Relaxed structures: Sn

The amount of Sb in Sn was varied, by putting it in place of one Sn atom (site 1 of 2) in cells of 32 and 8 atoms. In each cell the atoms and the lattice relaxed.

Sb substituting for Sn (site 1 of 2) in Sn (P63/mmc), 3.12% Sb, relaxed in PBEsol (VASP):
{"group": "P3m1", "cell": {"a": 9.262, "c": 15.123}, "sites": [["Sb", "1a", 0, 0, 0.4063], ["Sn", "1a", 0, 0, 0.0931], ["Sn", "1a", 0, 0, 0.5961], ["Sn", "1a", 0, 0, 0.9065], ["Sn", "1b", "1/3", "2/3", 0.6571], ["Sn", "1b", "1/3", "2/3", 0.8457], ["Sn", "1c", "2/3", "1/3", 0.1538], ["Sn", "1c", "2/3", "1/3", 0.3422], ["Sn", "3d", 0.0011, 0.5006, 0.5946], ["Sn", "3d", 0.1667, 0.3334, 0.1541], ["Sn", "3d", 0.1706, 0.3412, 0.3429], ["Sn", "3d", 0.3328, 0.1664, 0.8448], ["Sn", "3d", 0.3352, 0.1676, 0.6559], ["Sn", "3d", 0.5001, 0.0002, 0.0928], ["Sn", "3d", 0.5001, 0.0003, 0.9061], ["Sn", "3d", 0.5019, 0.0038, 0.4085]]}

Sb substituting for Sn (site 1 of 2) in Sn (P63/mmc), 12.5% Sb, relaxed in PBEsol (VASP) (doubtful):
8
Lattice="4.678 0 0 -2.339 4.0513 0 0 0 15.0901" pbc="T T T"
Sn 0 0 1.407
Sn 0 2.701 2.291
Sn 0 2.701 5.159
Sb 0 0 6.154
Sn 0 0 9.013
Sn 2.339 1.35 9.902
Sn 2.339 1.35 12.766
Sn 0 0 13.667
